Relaxed structures: RhGaSe3

In a sheet of RhGaSe3, one Ga atom in 4 was replaced by Zn or Sn. All runs used one cell of 20 atoms, in which the atoms and the in-plane lattice relaxed.

A sheet of RhGaSe3, relaxed in r2SCAN:
20
Lattice="-3.7611 6.3478 0 -3.7611 -6.3478 0 0 0 19.6894" pbc="T T F"
Se -6.582 -1.426 6.403
Se -2.821 -1.426 6.403
Se -4.701 -4.273 6.999
Se -4.701 2.075 6.999
Ga -4.701 -0.243 7.392
Ga -0.94 -0.243 7.392
Rh -2.821 -3.134 8.207
Rh -2.821 3.214 8.207
Se -4.701 -1.887 9.308
Se -4.701 4.461 9.308
Se -2.821 -4.461 10.381
Se -2.821 1.887 10.381
Rh -4.701 -3.214 11.483
Rh -4.701 3.134 11.483
Ga -6.582 0.243 12.297
Ga -2.821 0.243 12.297
Se -2.821 -2.075 12.69
Se -2.821 4.273 12.69
Se -4.701 1.426 13.286
Se -0.94 1.426 13.286

A sheet of RhGaSe3, relaxed in PBEsol:
20
Lattice="-3.7479 6.3287 0 -3.7479 -6.3287 0 0 0 19.6894" pbc="T T F"
Se -6.559 -1.417 6.449
Se -2.811 -1.417 6.449
Se -4.685 -4.217 7.017
Se -4.685 2.111 7.017
Ga -4.685 -0.21 7.437
Ga -0.937 -0.21 7.437
Rh -2.811 -3.121 8.224
Rh -2.811 3.208 8.224
Se -4.685 -1.913 9.32
Se -4.685 4.416 9.32
Se -2.811 -4.416 10.369
Se -2.811 1.913 10.369
Rh -4.685 -3.208 11.466
Rh -4.685 3.121 11.466
Ga -6.559 0.21 12.252
Ga -2.811 0.21 12.252
Se -2.811 -2.111 12.672
Se -2.811 4.217 12.672
Se -4.685 1.417 13.24
Se -0.937 1.417 13.24

A sheet of RhGaSe3, relaxed in r2SCAN+D3(BJ):
20
Lattice="-3.7462 6.3121 0 -3.7462 -6.3121 0 0 0 19.6894" pbc="T T F"
Se -6.556 -1.377 6.428
Se -2.81 -1.377 6.428
Se -4.683 -4.212 7.003
Se -4.683 2.1 7.003
Ga -4.683 -0.204 7.427
Ga -0.937 -0.204 7.427
Rh -2.81 -3.087 8.218
Rh -2.81 3.225 8.218
Se -4.683 -1.847 9.334
Se -4.683 4.465 9.334
Se -2.81 -4.465 10.355
Se -2.81 1.847 10.355
Rh -4.683 -3.225 11.472
Rh -4.683 3.087 11.472
Ga -6.556 0.204 12.262
Ga -2.81 0.204 12.262
Se -2.81 -2.1 12.687
Se -2.81 4.212 12.687
Se -4.683 1.377 13.262
Se -0.937 1.377 13.262

A sheet of RhGaSe3, relaxed in HSE12s:
20
Lattice="-3.7437 6.3134 0 -3.7437 -6.3134 0 0 0 19.6894" pbc="T T F"
Se -6.551 -1.492 6.378
Se -2.808 -1.492 6.378
Se -4.68 -4.297 7.01
Se -4.68 2.016 7.01
Ga -4.68 -0.301 7.354
Ga -0.936 -0.301 7.354
Rh -2.808 -3.159 8.203
Rh -2.808 3.154 8.203
Se -4.68 -1.909 9.276
Se -4.68 4.405 9.276
Se -2.808 -4.405 10.413
Se -2.808 1.909 10.413
Rh -4.68 -3.154 11.486
Rh -4.68 3.159 11.486
Ga -6.551 0.301 12.335
Ga -2.808 0.301 12.335
Se -2.808 -2.016 12.679
Se -2.808 4.297 12.679
Se -4.68 1.492 13.311
Se -0.936 1.492 13.311

A sheet of RhGaSe3, relaxed in HSE06:
20
Lattice="-3.7518 6.3308 0 -3.7518 -6.3308 0 0 0 19.6894" pbc="T T F"
Se -6.566 -1.492 6.382
Se -2.814 -1.492 6.382
Se -4.69 -4.299 7.003
Se -4.69 2.032 7.003
Ga -4.69 -0.291 7.361
Ga -0.938 -0.291 7.361
Rh -2.814 -3.166 8.202
Rh -2.814 3.165 8.202
Se -4.69 -1.922 9.277
Se -4.69 4.409 9.277
Se -2.814 -4.409 10.412
Se -2.814 1.922 10.412
Rh -4.69 -3.165 11.488
Rh -4.69 3.166 11.488
Ga -6.566 0.291 12.329
Ga -2.814 0.291 12.329
Se -2.814 -2.032 12.687
Se -2.814 4.299 12.687
Se -4.69 1.492 13.307
Se -0.938 1.492 13.307

Zn substituting for Ga in a sheet of RhGaSe3, 1 in 4, spin-polarized, relaxed in r2SCAN:
20
Lattice="-3.7366 6.3723 0 -3.7366 -6.3723 0 0 0 19.6894" pbc="T T F"
Se -6.536 -1.403 6.462
Se -2.805 -1.403 6.462
Se -4.671 -4.204 6.952
Se -4.671 2.142 7.015
Zn -0.934 -0.137 7.339
Ga -4.671 -0.19 7.363
Rh -2.83 -3.096 8.244
Rh -2.774 3.276 8.244
Se -4.671 -1.846 9.37
Se -4.671 4.477 9.394
Se -2.819 -4.551 10.343
Se -2.786 1.821 10.343
Rh -4.671 3.086 11.425
Rh -4.671 -3.272 11.454
Ga -6.537 0.207 12.299
Ga -2.804 0.207 12.299
Se -2.789 -2.126 12.65
Se -2.816 4.247 12.65
Se -4.671 1.366 13.302
Se -0.934 1.398 13.284

Zn substituting for Ga in a sheet of RhGaSe3, 1 in 4, spin-polarized, relaxed in PBEsol:
20
Lattice="-3.7306 6.3496 0 -3.7306 -6.3496 0 0 0 19.6894" pbc="T T F"
Se -6.533 -1.332 6.55
Se -2.793 -1.332 6.55
Se -4.663 -4.091 6.987
Se -4.663 2.225 7.051
Ga -4.663 -0.108 7.44
Zn -0.933 -0.042 7.399
Rh -2.817 -3.043 8.285
Rh -2.779 3.306 8.285
Se -4.663 -1.846 9.406
Se -4.663 4.476 9.431
Se -2.81 -4.528 10.304
Se -2.786 1.821 10.304
Rh -4.663 -3.309 11.422
Rh -4.663 3.023 11.401
Ga -6.529 0.118 12.213
Ga -2.798 0.118 12.213
Se -2.785 -2.213 12.62
Se -2.811 4.136 12.62
Se -4.663 1.294 13.214
Se -0.933 1.326 13.2

Zn substituting for Ga in a sheet of RhGaSe3, 1 in 4, spin-polarized, relaxed in r2SCAN+D3(BJ):
20
Lattice="-3.72 6.3321 0 -3.72 -6.3321 0 0 0 19.6894" pbc="T T F"
Se -6.511 -1.342 6.492
Se -2.789 -1.342 6.492
Se -4.65 -4.137 6.95
Se -4.65 2.173 7.015
Ga -4.65 -0.146 7.404
Zn -0.93 -0.091 7.412
Rh -2.818 -3.045 8.252
Rh -2.762 3.287 8.252
Se -4.65 -1.803 9.396
Se -4.65 4.477 9.42
Se -2.805 -4.561 10.311
Se -2.775 1.771 10.311
Rh -4.65 -3.286 11.438
Rh -4.65 3.033 11.413
Ga -6.508 0.166 12.259
Ga -2.792 0.166 12.259
Se -2.777 -2.155 12.643
Se -2.803 4.177 12.643
Se -4.65 1.313 13.275
Se -0.93 1.344 13.256

Zn substituting for Ga in a sheet of RhGaSe3, 1 in 4, spin-polarized, relaxed in HSE06:
20
Lattice="-3.7276 6.3676 0 -3.7276 -6.3676 0 0 0 19.6894" pbc="T T F"
Se -6.512 -1.454 6.46
Se -2.807 -1.454 6.46
Se -4.66 -4.195 6.933
Se -4.66 2.12 7.043
Ga -4.66 -0.218 7.346
Zn -0.932 -0.151 7.281
Rh -2.835 -3.113 8.262
Rh -2.757 3.254 8.262
Se -4.66 -1.854 9.366
Se -4.66 4.442 9.367
Se -2.829 -4.52 10.366
Se -2.762 1.847 10.366
Rh -4.66 3.092 11.413
Rh -4.66 -3.244 11.467
Ga -6.526 0.226 12.315
Ga -2.793 0.226 12.315
Se -2.772 -2.109 12.644
Se -2.819 4.259 12.644
Se -4.66 1.407 13.294
Se -0.932 1.44 13.291

Sn substituting for Ga in a sheet of RhGaSe3, 1 in 4, spin-polarized, relaxed in r2SCAN:
20
Lattice="-3.78 6.4494 0 -3.78 -6.4494 0 0 0 19.6894" pbc="T T F"
Se -6.695 -1.005 6.724
Se -2.755 -1.005 6.724
Se -4.725 -3.838 6.827
Se -4.725 2.415 6.967
Ga -4.725 0.114 7.525
Rh -2.837 -2.93 8.237
Sn -0.945 0.4 8.154
Rh -2.833 3.519 8.237
Se -4.725 -1.835 9.451
Se -4.725 4.429 9.546
Se -2.899 -4.759 10.146
Se -2.771 1.691 10.146
Rh -4.725 -3.53 11.346
Rh -4.725 2.862 11.385
Ga -6.622 -0.104 12.099
Ga -2.828 -0.104 12.099
Se -2.825 -2.442 12.566
Se -2.845 4.007 12.566
Se -4.725 1.018 13.09
Se -0.945 1.099 13.059

Sn substituting for Ga in a sheet of RhGaSe3, 1 in 4, spin-polarized, relaxed in PBEsol:
20
Lattice="-3.749 6.4547 0 -3.749 -6.4547 0 0 0 19.6894" pbc="T T F"
Se -6.611 -0.892 6.802
Se -2.762 -0.892 6.802
Se -4.686 -3.629 6.969
Se -4.686 2.597 7.133
Ga -4.686 0.267 7.7
Sn -0.937 0.501 8.135
Rh -2.815 -2.793 8.364
Rh -2.809 3.662 8.364
Se -4.686 -1.702 9.621
Se -4.686 4.594 9.735
Se -2.865 -4.673 10.037
Se -2.759 1.782 10.037
Rh -4.686 -3.627 11.317
Rh -4.686 2.753 11.344
Ga -6.579 -0.379 11.85
Ga -2.794 -0.379 11.85
Se -2.788 -2.667 12.598
Se -2.836 3.787 12.598
Se -4.686 0.795 12.826
Se -0.937 0.896 12.812

Sn substituting for Ga in a sheet of RhGaSe3, 1 in 4, spin-polarized, relaxed in r2SCAN+D3(BJ):
20
Lattice="-3.762 6.4173 0 -3.762 -6.4173 0 0 0 19.6894" pbc="T T F"
Se -6.658 -0.964 6.741
Se -2.747 -0.964 6.741
Se -4.702 -3.771 6.851
Se -4.702 2.445 7
Ga -4.702 0.151 7.575
Sn -0.94 0.428 8.154
Rh -2.822 -2.876 8.267
Rh -2.821 3.541 8.267
Se -4.702 -1.775 9.492
Se -4.702 4.456 9.593
Se -2.882 -4.746 10.114
Se -2.761 1.672 10.114
Rh -4.702 -3.542 11.335
Rh -4.702 2.816 11.374
Ga -6.591 -0.161 12.038
Ga -2.814 -0.161 12.038
Se -2.809 -2.481 12.573
Se -2.833 3.936 12.573
Se -4.702 0.954 13.041
Se -0.94 1.039 13.009
